Computed properties of Na2CuO2 (I4/mmm)

Na2CuO2 was built from Na2HgO2 (I4/mmm) by replacing Hg by Cu.

How was it computed?
Structure relaxed by PBEsol in the program Quantum ESPRESSO. Relaxed separately: the machine-learned potential SevenNet-l3i5.

Computing times, on virtual CPUs of a shared server
Method | k-points | One run
PBEsol (Quantum ESPRESSO) | 10×10×10 | 2.2 min on 6 CPUs
SevenNet-l3i5 | n/a | under 1 s on 1 CPU
One run is the wall time to compute the 5-atom cell from scratch, at fixed geometry with those k-points, plus any analysis of its bands, orbitals and charges, which differs between methods.

The density of states is a broadened average over interpolated bands, and can be 20% or more from the value at the Fermi level itself. Bulk Na2CuO2 was computed with parallel spins. At its relaxed geometry under PBEsol, the lower of two antiparallel starts ends within 15 meV per magnetic atom, so the true order is left open.

What does the calculation predict?
Property | Method and value
Formation energy (eV/atom) | PBEsol gives −1.052, SevenNet-l3i5 gives −1.061
Spin moment per atom (μB) | PBEsol gives 0.20
Volume per atom (Å³) | PBEsol gives 13.88, SevenNet-l3i5 gives 14.46
Bulk modulus (GPa) | SevenNet-l3i5 gives 43
Density of states at E_F (states/eV per atom) | PBEsol gives 0.51

It has no band gap in PBEsol, and the states at the Fermi level are mainly O p and Cu d.

What is known of its stability?
At 0 K, SevenNet-l3i5 finds no imaginary vibration in a supercell of 20 atoms.

Where are the atoms?
{"space_group": "I4/mmm (No. 139)", "abc_angstrom": [3.366, 3.366, 12.25], "angles": [90, 90, 90], "sites": [["O", "4e", 0, 0, 0.1415], ["Na", "4e", 0, 0, 0.3346], ["Cu", "2a", 0, 0, 0]]}